Relaxed structures: HfZrTi2Si4

A uniaxial stress strained HfZrTi2Si4 along [010]. Positive strain is tensile. Indices refer to the conventional cell of the ordered crystal (Pm). The atoms and the rest of the lattice relaxed, so that the only stress is the imposed one.

HfZrTi2Si4 (Pm), relaxed in PBEsol (VASP):
{"group": "Pm", "cell": {"a": 5.119, "b": 3.697, "c": 6.703, "beta": 90.1}, "sites": [["Hf", "1b", 0.3715, 0.5, 0.6752], ["Si", "1a", 0.1361, 0, 0.4587], ["Si", "1a", 0.3644, 0, 0.9561], ["Si", "1b", 0.6467, 0.5, 0.0428], ["Si", "1b", 0.8529, 0.5, 0.5444], ["Ti", "1a", 0.6247, 0, 0.3245], ["Ti", "1a", 0.8744, 0, 0.8227], ["Zr", "1b", 0.1293, 0.5, 0.1756]]}

HfZrTi2Si4 (Pm), -1.5% uniaxial strain along [010], relaxed in PBEsol (VASP):
{"group": "Pm", "cell": {"a": 5.13, "b": 3.641, "c": 6.751, "beta": 90.09}, "sites": [["Hf", "1b", 0.3731, 0.5, 0.675], ["Si", "1a", 0.1365, 0, 0.4583], ["Si", "1a", 0.3639, 0, 0.9557], ["Si", "1b", 0.6467, 0.5, 0.0432], ["Si", "1b", 0.8529, 0.5, 0.5446], ["Ti", "1a", 0.6234, 0, 0.3247], ["Ti", "1a", 0.8757, 0, 0.8228], ["Zr", "1b", 0.1278, 0.5, 0.1754]]}

HfZrTi2Si4 (Pm), +1.5% uniaxial strain along [010], relaxed in PBEsol (VASP):
{"group": "Pm", "cell": {"a": 5.11, "b": 3.752, "c": 6.659, "beta": 90.11}, "sites": [["Hf", "1b", 0.37, 0.5, 0.6753], ["Si", "1a", 0.1357, 0, 0.459], ["Si", "1a", 0.3649, 0, 0.9563], ["Si", "1b", 0.6468, 0.5, 0.0425], ["Si", "1b", 0.8527, 0.5, 0.5441], ["Ti", "1a", 0.6259, 0, 0.3244], ["Ti", "1a", 0.8733, 0, 0.8226], ["Zr", "1b", 0.1307, 0.5, 0.1757]]}

HfZrTi2Si4 (Pm), +3% uniaxial strain along [010], relaxed in PBEsol (VASP):
{"group": "Pm", "cell": {"a": 5.101, "b": 3.807, "c": 6.618, "beta": 90.12}, "sites": [["Hf", "1b", 0.3686, 0.5, 0.6755], ["Si", "1a", 0.1355, 0, 0.4593], ["Si", "1a", 0.3651, 0, 0.9565], ["Si", "1b", 0.647, 0.5, 0.0423], ["Si", "1b", 0.8525, 0.5, 0.5439], ["Ti", "1a", 0.627, 0, 0.3242], ["Ti", "1a", 0.8721, 0, 0.8225], ["Zr", "1b", 0.132, 0.5, 0.1758]]}

HfZrTi2Si4 (Pm), +3% uniaxial strain along [010], other dimensions held, relaxed in PBEsol (VASP):
{"group": "Pm", "cell": {"a": 5.119, "b": 3.807, "c": 6.703, "beta": 90.1}, "sites": [["Hf", "1b", 0.3688, 0.5, 0.6764], ["Si", "1a", 0.1364, 0, 0.4594], ["Si", "1a", 0.3643, 0, 0.9565], ["Si", "1b", 0.6471, 0.5, 0.042], ["Si", "1b", 0.8523, 0.5, 0.5437], ["Ti", "1a", 0.6268, 0, 0.3236], ["Ti", "1a", 0.8725, 0, 0.8218], ["Zr", "1b", 0.1318, 0.5, 0.1767]]}
